Crystal record: Zr2AlIn (Pmmm)

This crystal was modelled from Zr2ZnIn (Pmmm) by replacing Zn by Al.

Method
The geometry is from r2SCAN (our DFT code, 500 eV cutoff) under symmetry constraints. Values from the hybrid HSE06 (our DFT code) follow a separate relaxation.

Computing times, on virtual CPUs of a shared AMD EPYC server
Method | k-points | One run
r2SCAN (our DFT code) | 13×10×6 | 36 s on 1 CPU
LAK (VASP) | 13×10×6 | not given
HSE06 (our DFT code) | 11×8×5 | 33 s on 4 CPUs
HISS (our DFT code) | 11×8×5 | 36 s on 4 CPUs
One run is the wall time to compute the 4-atom cell from scratch, at fixed geometry with those k-points, plus any analysis of its bands, orbitals and charges, which differs between methods.

The plasma energy is the unscreened one, from the bands' slopes on the Fermi surface, which was sampled on a fine grid of its own, and not on the k-mesh. It is not the plasmon's energy, which is shifted by transitions between bands. Among metals that have been measured, Drude fits to optical data mostly come within 10% of such values for simple and noble metals. They are up to about 40% lower for transition metals and their compounds, and lower still for strongly correlated ones. The mean over directions is a root mean square. The resistivity is only the part that phonons cause in a perfect, ordered crystal, by the Boltzmann equation with harmonic phonons and no thermal expansion. In tests, half of 74 compounds measured 1.1 to 2 times r2SCAN's value, or 1.2 to 2.1 times PBEsol's, in part from their defects. A quarter measured more, carbides often several times as much, and a few about a third less than was computed. The mean over directions is the inverse of the mean conductivity, and is near a polycrystal's value. HSE06 tends to make a metal's bands too wide and its moments too large, so a GGA is often nearer to measurement.

Structure
{"space_group": "Pmmm (No. 47)", "abc_angstrom": [3.094, 4.315, 6.177], "angles": [90, 90, 90], "sites": [["Al", "1f", 0.5, 0.5, 0], ["Zr", "2q", 0, 0, 0.2426], ["In", "1h", 0.5, 0.5, 0.5]]}

Properties
Property | r2SCAN | HSE06
Formation energy (eV/atom) | −0.448 | −0.444
Volume per atom (Å³) | 20.61 | 20.52
Resistivity from phonons at 300 K (mean over directions), in μΩ cm | 20.7 | n/a
Drude plasma energy (mean over directions), in eV | 4.88 | n/a

It has no band gap in r2SCAN, and the states at the Fermi level are mainly Zr d. It has none in HSE06 or HISS either.

Stability
At 0 K, r2SCAN finds no imaginary vibration in a supercell of 96 atoms.